Computed properties of Cu2CdSiS2Se2 (C2)

The starting structure is a calculated one from the Open Quantum Materials Database.

Method
We optimised the atoms and lattice with plane-wave HSE06 in our DFT code, keeping the symmetry. We then ran MS2 (VASP) on the result. For comparison we relaxed it with r2SCAN (our DFT code) and the machine-learned potential MACE-MPA-0.

Computing times, on virtual CPUs of a shared AMD EPYC server
Method | k-points | One run
HSE06 (our DFT code) | 3×3×3 | 2.1 min on 1 CPU
r2SCAN (our DFT code) | 5×5×5 | 2.2 min on 1 CPU
MS2 (VASP) | 5×5×5 | not given
HLE17 (VASP) | 5×5×5 | not given
TPSSh (VASP) | 3×3×3 | not given
MACE-MPA-0 | n/a | under 1 s on 1 CPU
One run is the wall time to compute the 8-atom cell from scratch, at fixed geometry with those k-points, plus any analysis of its bands, orbitals and charges, which differs between methods. Semilocal runs correct the energies, forces and stresses of HSE06 (our DFT code) for a coarse k-mesh, and a single run's time leaves them out.

The formation energy's elemental references include the S8 molecule. The HSE06 k-mesh is coarse, which can put its gap about 0.05 eV off.

Structure
data_Cu2CdSiS2Se2
_symmetry_space_group_name_H-M 'C2'
_symmetry_Int_Tables_number 5
_cell_length_a 11.992
_cell_length_b 5.604
_cell_length_c 5.614
_cell_angle_alpha 90
_cell_angle_beta 117
_cell_angle_gamma 90
loop_
_atom_site_label
_atom_site_fract_x
_atom_site_fract_y
_atom_site_fract_z
Si1 0 0.0159 0.5
S1 0.1242 0.2253 0.4037
Cu1 0.2499 0.4982 0.7223
Se1 0.3679 0.2854 0.1485
Cd1 0 0.4961 0

Cd has 2 S at 2.57 and 2 Se at 2.65 Å; Cu has 2 S at 2.32 and 2 Se at 2.46 Å; Si has 2 S at 2.15 and 2 Se at 2.29 Å.

Stability
At 0 K, HSE06 finds no imaginary vibration at the zone centre.

Properties
Property | Method and value
Band gap (eV) | HSE06 gives 1.89, r2SCAN gives 1.07, MS2 gives 0.97
Formation energy (eV/atom) | HSE06 gives −0.594, r2SCAN gives −0.563, MACE-MPA-0 gives −0.450
Volume per atom (Å³) | HSE06 gives 21.01, r2SCAN gives 20.66, MACE-MPA-0 gives 21.40
Bulk modulus (GPa) | MACE-MPA-0 gives 62
Harmonic-mean electron mass (m_e) | r2SCAN gives 0.159
Harmonic-mean hole mass (m_e) | r2SCAN gives 0.46

In HSE06 the gap is direct. Local-orbital LDA in the program GPAW disagrees on the band gap, giving 0.49 eV.